Crystal record: Lu2Co12Ge7 (P-6)

The starting structure is that of Lu2Ni12As7 (P-6), with Ni replaced by Co, and As replaced by Ge.

Method
VASP relaxed the atoms and the lattice in PBE, with PBE PAW potentials (Co, Ge_d, Lu_3), a 520 eV cutoff, Gaussian smearing of 0.1 eV and 3×3×7 k-points along the computed cell's own vectors. The spins are collinear and spin–orbit coupling is left out, so no moment has an orbital part. An atom's moment is the part within a sphere round it, so the atoms' moments needn't add up to the cell's. In a test, such moments on V to Ni lay typically 0.2 to 0.4 μB from measured ordered moments.

Computing times, on virtual CPUs of a shared server
Method | k-points | Work | Runs | Total CPU time
PBE (VASP) | 3×3×7 | 1 cell of 21 atoms, relaxed | 3 | 3.2 h
A total includes any relaxation, mostly from another method's geometry, and further runs for band edges, spin states, other properties or references, whose cells and meshes can differ.

The PBE formation energy is against the pure elements, each relaxed by the same method, and has no fitted corrections. In a test on known compounds, such values lay typically 0.05 eV per atom from measured enthalpies, and over 0.18 in one case of ten. It doesn't show whether the crystal is stable against other compounds.

Results
Net spin moment of the 21-atom cell: PBE gives 2.32 μB
Formation energy: PBE gives −0.328 eV/atom
Volume: PBE gives 13.32 Å³ per atom

In PBE the state given has parallel spins, and no gap or one of under 0.1 eV. Its spins started with sizes of 2.5 μB on Co. The crystal was first relaxed from a start with parallel spins, and one other pattern of signs was then tried at that geometry. That ended with much the same moments as the first. An order that wasn't tried may lie lower. The relaxation kept the symmetry of the atoms and their starting spins. Any distortions of under 0.02 Å were then averaged out.

Structure
The crystal is hexagonal (P-6). Its 21-atom cell in JSON:
{"lattice_angstrom": [[9.3095, 0.0, 0.0], [-4.6547, 8.0622, 0.0], [0.0, 0.0, 3.7272]], "species": ["Co", "Co", "Co", "Co", "Co", "Co", "Co", "Co", "Co", "Co", "Co", "Co", "Ge", "Ge", "Ge", "Ge", "Ge", "Ge", "Ge", "Lu", "Lu"], "fractional": [[0.4864, 0.9479, 0.0], [0.0521, 0.5385, 0.0], [0.4615, 0.5136, 0.0], [0.7119, 0.0966, 0.5], [0.9034, 0.6153, 0.5], [0.3847, 0.2881, 0.5], [0.7734, 0.7199, 0.0], [0.2801, 0.0535, 0.0], [0.9465, 0.2266, 0.0], [0.5497, 0.7673, 0.5], [0.2327, 0.7824, 0.5], [0.2176, 0.4503, 0.5], [0.3333, 0.6667, 0.0], [0.4441, 0.0719, 0.5], [0.9281, 0.3722, 0.5], [0.6278, 0.5559, 0.5], [0.7337, 0.947, 0.0], [0.053, 0.7867, 0.0], [0.2133, 0.2663, 0.0], [0.6667, 0.3333, 0.0], [0.0, 0.0, 0.5]]}

Spin moments in μB, in the same order of atoms:
PBE: 0.21 0.21 0.21 0.02 0.02 0.02 0.10 0.10 0.10 0.56 0.56 0.56 −0.03 −0.02 −0.02 −0.02 −0.01 −0.01 −0.01 −0.03 −0.04